Cs2MgNiF6 (P4/mmm)

The starting structure is that of K2MgCuF6 (P4/mmm), with Cu replaced by Ni, and K replaced by Cs.

VASP relaxed the atoms and the lattice in PBE+U, with PBE PAW potentials (F, Mg, Ni_pv, Cs_sv), a 520 eV cutoff, Gaussian smearing of 0.05 eV, U = 6.2 eV on Ni d and 4×4×3 k-points along the computed cell's own vectors. r2SCAN was run once at that geometry, with no U, from the same starting spins. The spins are collinear and spin–orbit coupling is left out, so no moment has an orbital part. An atom's moment is the part within a sphere round it, so the atoms' moments needn't add up to the cell's. In a test, such moments on V to Ni lay typically 0.2 to 0.4 μB from measured ordered moments. In a test, a search of spin orders like the one below ended with antiparallel spins for three in four known antiferromagnets, and with parallel ones for seven in eight ferromagnets.

Computing times, on virtual CPUs of a shared Intel Xeon server
Method | k-points | Work | Runs | Total CPU time
PBE+U (VASP) | 4×4×3 | 1 cell of 20 atoms, relaxed | 8 | 2.1 h
r2SCAN (VASP) | 4×4×3 | 1 cell of 20 atoms, fixed geometry | 1 | 52 min
A total includes any relaxation, mostly from another method's geometry, and further runs for band edges, spin states, other properties or references, whose cells and meshes can differ.

The PBE+U formation energy is against the pure elements, each relaxed by the same method but with no U on Ni. It includes the fitted corrections of Wang et al. (2021) that the Materials Project uses: −0.462 eV for each F and −2.541 eV for each Ni. In a test on known compounds, such values lay typically 0.05 eV per atom from measured enthalpies, and over 0.18 in one case of ten. It doesn't show whether the crystal is stable against other compounds.

The crystal is tetragonal (P4/mmm). Its 20-atom cell in extended XYZ format, in Å:
20
Lattice="-4.244 -4.244 0 -4.244 4.244 0 0 0 -8.4823" pbc="T T T"
F 0 0 -6.363
F 0 0 -2.119
F -4.244 -2.122 0
F -4.244 -2.122 -4.241
F -6.366 0 0
F -6.366 0 -4.241
F -4.244 0 -6.363
F -4.244 0 -2.119
F -4.244 2.122 0
F -4.244 2.122 -4.241
F -2.122 0 0
F -2.122 0 -4.241
Mg 0 0 -4.241
Mg -4.244 0 -4.241
Ni 0 0 0
Ni -4.244 0 0
Cs -2.122 -2.122 -6.375
Cs -2.122 -2.122 -2.107
Cs -2.122 2.122 -6.375
Cs -2.122 2.122 -2.107

Spin moments in μB, in the same order of atoms:
PBE+U: 0.02 0.02 0.00 0.00 0.00 0.00 −0.02 −0.02 0.00 0.00 0.00 0.00 0.00 0.00 1.84 −1.84 0.00 0.00 0.00 0.00
r2SCAN: 0.03 0.03 0.00 0.00 0.00 0.00 −0.03 −0.03 0.00 0.00 0.00 0.00 0.00 0.00 1.76 −1.76 0.00 0.00 0.00 0.00

Property | Method and value
Net spin moment of the 20-atom cell | PBE+U gives 0.00 μB, r2SCAN gives 0.00 μB
Formation energy | PBE+U gives −3.009 eV/atom
Volume | PBE+U gives 15.28 Å³ per atom

In PBE+U the state given has antiparallel spins that cancel, and a gap at the computed k-points. Its spins started with sizes of 3 μB on Ni. The cell was doubled to hold this order. The crystal was first relaxed from a start with parallel spins, and two other patterns of signs were then tried at that geometry. The lower lay 21 meV per atom of Ni below the first state, so it was relaxed in its turn and is the one given. The first had parallel spins, with a net moment of 4.00 μB for this cell. An order that wasn't tried may lie lower. The relaxation kept the symmetry of the atoms and their starting spins. Any distortions of under 0.02 Å were then averaged out.